Relaxed structures: CdZn5O6

In CdZn5O6, one Zn atom in 10 (site 1 of 3) was replaced by Ni, Cu or In. All runs used one cell of 24 atoms, in which the atoms and the lattice relaxed.

CdZn5O6 (Pmm2), relaxed in PBE (VASP):
{"group": "Pmm2", "cell": {"a": 3.32, "b": 10.055, "c": 4.698}, "sites": [["Cd", "1d", 0.5, 0.5, 0.5071], ["O", "1b", 0, 0.5, 0.1948], ["O", "1c", 0.5, 0, 0.7579], ["O", "2g", 0, 0.1621, 0.2566], ["O", "2h", 0.5, 0.3153, 0.762], ["Zn", "1a", 0, 0, 0.0016], ["Zn", "2g", 0, 0.323, 0.0008], ["Zn", "2h", 0.5, 0.1593, 0.4999]]}

Ni substituting for Zn (site 1 of 3) in CdZn5O6 (Pmm2), 1 in 10, spin-polarized, relaxed in PBE (VASP):
24
Lattice="-3.3138 0.0076 -4.6368 3.3138 0.0076 -4.6368 0 -10.156 0.0162" pbc="T T T"
Ni 0 -6.849 -9.179
O 0 -5.039 -8.411
O 0 -8.517 -8.077
O 0 -1.626 -8.099
Cd -1.655 -5.083 -6.903
Cd 1.655 -5.083 -6.903
O -1.651 -3.195 -5.758
O 1.651 -3.195 -5.758
O -1.655 0.01 -5.772
O 1.655 0.01 -5.772
O -1.698 -6.946 -5.695
O 1.698 -6.946 -5.695
Zn 0 -6.867 -4.608
Zn 0 -3.276 -4.628
Zn 0 0.004 -4.629
O 0 -5.071 -3.736
O 0 -1.638 -3.458
O 0 -8.501 -3.44
Zn -1.648 -8.533 -2.292
Zn 1.648 -8.533 -2.292
Zn -1.66 -1.616 -2.323
Zn 1.66 -1.616 -2.323
Zn 0 -3.26 -0.006
Zn 0 -0.003 0

Cu substituting for Zn (site 1 of 3) in CdZn5O6 (Pmm2), 1 in 10, spin-polarized, relaxed in PBE (VASP):
24
Lattice="-3.3383 0.0085 -4.6106 3.3383 0.0085 -4.6106 0 -10.1493 0.0182" pbc="T T T"
Cu 0 -6.848 -9.164
O 0 -5.038 -8.378
O 0 -1.626 -8.058
O 0 -8.505 -8.044
Zn -1.663 -8.512 -6.891
Zn 1.663 -8.512 -6.891
Cd -1.65 -5.085 -6.868
Cd 1.65 -5.085 -6.868
O -1.66 -10.137 -5.718
O 1.66 -10.137 -5.718
O -1.657 -6.94 -5.657
O 1.657 -6.94 -5.657
O -1.657 -3.193 -5.722
O 1.657 -3.193 -5.722
Zn 0 -10.138 -4.578
Zn 0 -6.859 -4.556
Zn 0 -3.273 -4.596
O 0 -5.059 -3.685
O 0 -8.497 -3.39
O 0 -1.634 -3.428
Zn -1.677 -1.615 -2.314
Zn 1.677 -1.615 -2.314
Zn 0 -3.262 -0.022
Zn 0 -0.005 -0.013

In substituting for Zn (site 1 of 3) in CdZn5O6 (Pmm2), 1 in 10, relaxed in PBE (VASP):
24
Lattice="-3.3467 -0.0011 -4.7434 3.3467 -0.0011 -4.7434 0 -10.1812 -0.0024" pbc="T T T"
In 0 -6.884 -9.469
O 0 -5.003 -8.523
O 0 -8.626 -8.251
O 0 -1.649 -8.247
Cd -1.701 -5.02 -7.074
Cd 1.701 -5.02 -7.074
O -1.616 -6.985 -5.94
O 1.616 -6.985 -5.94
O -1.673 -3.177 -5.853
O 1.673 -3.177 -5.853
O -1.676 -0.015 -5.885
O 1.676 -0.015 -5.885
Zn 0 -6.889 -4.717
Zn 0 -3.28 -4.736
Zn 0 -0.023 -4.738
O 0 -5.093 -3.838
O 0 -8.545 -3.542
O 0 -1.647 -3.521
Zn -1.651 -8.624 -2.377
Zn 1.651 -8.624 -2.377
Zn -1.67 -1.626 -2.373
Zn 1.67 -1.626 -2.373
Zn 0 -3.226 -0.011
Zn 0 -0.081 -0.011
